Relaxed structures: RuAs2

In RuAs2, every As atom was replaced by P or Sb. Each began in the structure of RuAs2, and the atoms and the lattice relaxed within its symmetry.

RuP2 (Pnnm), relaxed in PBEsol (VASP):
{"group": "Pnnm", "cell": {"a": 5.102, "b": 5.869, "c": 2.862}, "sites": [["P", "4g", 0.1624, 0.3719, 0], ["Ru", "2a", 0, 0, 0]]}

RuSb2 (Pnnm), relaxed in PBEsol (VASP):
{"group": "Pnnm", "cell": {"a": 5.954, "b": 6.663, "c": 3.176}, "sites": [["Ru", "2a", 0, 0, 0], ["Sb", "4g", 0.1823, 0.357, 0]]}

RuSb2 (Pnnm), relaxed in PBE (GPAW):
{"group": "Pnnm", "cell": {"a": 6.011, "b": 6.736, "c": 3.219}, "sites": [["Ru", "2a", 0, 0, 0], ["Sb", "4g", 0.182, 0.3577, 0]]}

RuP2 (Pnnm), held on the lattice of RuAs2, relaxed in PBEsol (VASP):
{"group": "Pnnm", "cell": {"a": 5.431, "b": 6.171, "c": 2.967}, "sites": [["P", "4g", 0.1679, 0.3729, 0], ["Ru", "2a", 0, 0, 0]]}
